Relaxed structures: Cl3F

In Cl3F, every Cl atom was replaced by Br or I. Each began in the structure of Cl3F, and the atoms and the lattice relaxed within its symmetry.

Cl3F (Cmc21), relaxed in PBEsol+D3(BJ) (GPAW):
{"group": "Cmc2_1", "cell": {"a": 6.515, "b": 7.689, "c": 7.022}, "sites": [["Cl", "4a", 0, 0.0131, 0.0122], ["Cl", "4a", 0, 0.2717, 0.9328], ["Cl", "4a", 0, 0.3115, 0.5984], ["F", "4a", 0, 0.3655, 0.3561]]}

Cl3F (Cmc21), relaxed in r2SCAN+D4 (VASP):
{"group": "Cmc2_1", "cell": {"a": 6.598, "b": 7.919, "c": 7.284}, "sites": [["Cl", "4a", 0, 0.0352, 0.0044], ["Cl", "4a", 0, 0.2796, 0.9342], ["Cl", "4a", 0, 0.3155, 0.5956], ["F", "4a", 0, 0.3605, 0.3652]]}

Cl3F (Cmc21), relaxed in SCAN+rVV10 (VASP):
{"group": "Cmc2_1", "cell": {"a": 6.481, "b": 7.815, "c": 7.18}, "sites": [["Cl", "4a", 0, 0.0331, 0.0067], ["Cl", "4a", 0, 0.2815, 0.9342], ["Cl", "4a", 0, 0.3157, 0.5967], ["F", "4a", 0, 0.3602, 0.3619]]}

Cl3F (Cmc21), relaxed in sX-LDA (VASP):
{"group": "Cmc2_1", "cell": {"a": 6.512, "b": 7.874, "c": 7.162}, "sites": [["Cl", "4a", 0, 0.0387, 0.0105], ["Cl", "4a", 0, 0.2798, 0.9409], ["Cl", "4a", 0, 0.3153, 0.5853], ["F", "4a", 0, 0.3555, 0.3628]]}

Br3F (Cmc21), relaxed in rVV10 (our DFT code):
{"group": "Cmc2_1", "cell": {"a": 6.954, "b": 8.423, "c": 7.428}, "sites": [["Br", "4a", 0, 0.003, 0.5192], ["Br", "4a", 0, 0.2842, 0.9465], ["Br", "4a", 0, 0.318, 0.5964], ["F", "4a", 0, 0.3691, 0.3373]]}

Br3F (Cmc21), relaxed in r2SCAN+D3(BJ) (our DFT code):
{"group": "Cmc2_1", "cell": {"a": 7.043, "b": 8.366, "c": 7.526}, "sites": [["Br", "4a", 0, 0.0021, 0.5139], ["Br", "4a", 0, 0.2776, 0.9389], ["Br", "4a", 0, 0.318, 0.5958], ["F", "4a", 0, 0.3683, 0.3508]]}

Br3F (Cmc21), relaxed in sX-LDA (VASP):
{"group": "Cmc2_1", "cell": {"a": 6.879, "b": 8.232, "c": 7.513}, "sites": [["Br", "4a", 0, 0.0041, 0.0097], ["Br", "4a", 0, 0.2785, 0.9369], ["Br", "4a", 0, 0.3214, 0.5934], ["F", "4a", 0, 0.3724, 0.3595]]}

Br3F (Cmc21), relaxed in PBEsol+D3 (SIESTA):
{"group": "Cmc2_1", "cell": {"a": 6.757, "b": 8.267, "c": 7.239}, "sites": [["Br", "4a", 0, 0.0121, 0.5177], ["Br", "4a", 0, 0.2801, 0.9487], ["Br", "4a", 0, 0.3212, 0.5985], ["F", "4a", 0, 0.3763, 0.3346]]}

I3F (Cmc21), unstable to distortion according to a learned potential, relaxed in rVV10 (our DFT code):
{"group": "Cmc2_1", "cell": {"a": 7.612, "b": 9.377, "c": 7.959}, "sites": [["F", "4a", 0, 0.3721, 0.3291], ["I", "4a", 0, 0.018, 0.519], ["I", "4a", 0, 0.2896, 0.9599], ["I", "4a", 0, 0.3308, 0.5915]]}

I3F (Cmc21), unstable to distortion according to a learned potential, relaxed in PBEsol+D3(BJ) (GPAW):
{"group": "Cmc2_1", "cell": {"a": 7.367, "b": 9.064, "c": 7.738}, "sites": [["F", "4a", 0, 0.3678, 0.3231], ["I", "4a", 0, 0.0175, 0.5231], ["I", "4a", 0, 0.2944, 0.9612], ["I", "4a", 0, 0.3315, 0.5921]]}

I3F (Cmc21), unstable to distortion according to a learned potential, relaxed in r2SCAN+D4 (VASP):
{"group": "Cmc2_1", "cell": {"a": 7.76, "b": 9.33, "c": 8.072}, "sites": [["F", "4a", 0, 0.381, 0.3459], ["I", "4a", 0, 0.0262, 0.511], ["I", "4a", 0, 0.2767, 0.9499], ["I", "4a", 0, 0.334, 0.5926]]}

I3F (Cmc21), unstable to distortion according to a learned potential, relaxed in SCAN+rVV10 (VASP):
{"group": "Cmc2_1", "cell": {"a": 7.661, "b": 9.28, "c": 7.989}, "sites": [["F", "4a", 0, 0.3838, 0.3432], ["I", "4a", 0, 0.0286, 0.5108], ["I", "4a", 0, 0.2764, 0.9521], ["I", "4a", 0, 0.3361, 0.5935]]}

I3F (Cmc21), unstable to distortion according to a learned potential, relaxed in sX-LDA (VASP):
{"group": "Cmc2_1", "cell": {"a": 7.598, "b": 9.098, "c": 7.905}, "sites": [["F", "4a", 0, 0.3746, 0.3445], ["I", "4a", 0, 0.0203, 0.5146], ["I", "4a", 0, 0.283, 0.9514], ["I", "4a", 0, 0.3337, 0.5891]]}

I3F (Cmc21), unstable to distortion according to a learned potential, relaxed in PBEsol+D3 (SIESTA):
{"group": "Cmc2_1", "cell": {"a": 7.449, "b": 9.263, "c": 7.707}, "sites": [["F", "4a", 0, 0.3908, 0.3273], ["I", "4a", 0, 0.032, 0.5106], ["I", "4a", 0, 0.2798, 0.9659], ["I", "4a", 0, 0.3398, 0.5957]]}
